Relaxed structures: TiVSn2S8

In TiVSn2S8, every V atom was replaced by Nb, Mo, Hf or Pt. Each began in the structure of TiVSn2S8, and the atoms and the lattice relaxed within its symmetry.

TiNbSn2S8 (P2/m), relaxed in rev-vdW-DF2 (VASP):
{"group": "P2/m", "cell": {"a": 5.708, "b": 7.083, "c": 6.377, "beta": 90.01}, "sites": [["Nb", "1a", 0, 0, 0], ["S", "2m", 0.2542, 0, 0.3152], ["S", "2n", 0.2532, 0.5, 0.311], ["S", "4o", 0.25, 0.2511, 0.8471], ["Sn", "2k", 0, 0.253, 0.5], ["Ti", "1b", 0, 0.5, 0]]}

TiMoSn2S8 (P2/m), relaxed in rev-vdW-DF2 (VASP):
{"group": "P2/m", "cell": {"a": 5.593, "b": 7.011, "c": 6.39, "beta": 90.62}, "sites": [["Mo", "1a", 0, 0, 0], ["S", "2m", 0.2541, 0, 0.3055], ["S", "2n", 0.2609, 0.5, 0.3103], ["S", "4o", 0.252, 0.2466, 0.8483], ["Sn", "2k", 0, 0.2538, 0.5], ["Ti", "1b", 0, 0.5, 0]]}

TiHfSn2S8 (P2/m), relaxed in rev-vdW-DF2 (VASP):
{"group": "P2/m", "cell": {"a": 5.753, "b": 7.185, "c": 6.345, "beta": 91.52}, "sites": [["Hf", "1a", 0, 0, 0], ["S", "2m", 0.2565, 0, 0.673], ["S", "2n", 0.2505, 0.5, 0.6847], ["S", "4o", 0.2501, 0.2586, 0.1583], ["Sn", "2k", 0, 0.2521, 0.5], ["Ti", "1b", 0, 0.5, 0]]}

TiPtSn2S8 (P2/m), relaxed in r2SCAN+D3(BJ) (VASP):
{"group": "P2/m", "cell": {"a": 5.772, "b": 7.095, "c": 6.232, "beta": 90.06}, "sites": [["Pt", "1a", 0, 0, 0], ["S", "2m", 0.2398, 0, 0.3105], ["S", "2n", 0.2524, 0.5, 0.3226], ["S", "4o", 0.2372, 0.2447, 0.8462], ["Sn", "2k", 0, 0.2511, 0.5], ["Ti", "1b", 0, 0.5, 0]]}

TiPtSn2S8 (P2/m), relaxed in rev-vdW-DF2 (VASP):
{"group": "P2/m", "cell": {"a": 5.698, "b": 7.121, "c": 6.281, "beta": 90.08}, "sites": [["Pt", "1a", 0, 0, 0], ["S", "2m", 0.2455, 0, 0.3084], ["S", "2n", 0.2588, 0.5, 0.319], ["S", "4o", 0.2425, 0.2456, 0.8473], ["Sn", "2k", 0, 0.2515, 0.5], ["Ti", "1b", 0, 0.5, 0]]}

TiHfSn2S8 (P2/m), held on the lattice of TiVSn2S8, relaxed in r2SCAN+D3(BJ) (VASP):
{"group": "P2/m", "cell": {"a": 5.711, "b": 7.019, "c": 6.229, "beta": 90.71}, "sites": [["Hf", "1a", 0, 0, 0], ["S", "2m", 0.2577, 0, 0.6674], ["S", "2n", 0.2524, 0.5, 0.6787], ["S", "4o", 0.2528, 0.2584, 0.1582], ["Sn", "2k", 0, 0.2521, 0.5], ["Ti", "1b", 0, 0.5, 0]]}

TiHfSn2S8 (P2/m), held on the lattice of TiVSn2S8, relaxed in rev-vdW-DF2 (VASP):
{"group": "P2/m", "cell": {"a": 5.587, "b": 7.018, "c": 6.293, "beta": 90.01}, "sites": [["Hf", "1a", 0, 0, 0], ["S", "2m", 0.2662, 0, 0.669], ["S", "2n", 0.2602, 0.5, 0.6806], ["S", "4o", 0.2602, 0.2588, 0.1543], ["Sn", "2k", 0, 0.252, 0.5], ["Ti", "1b", 0, 0.5, 0]]}
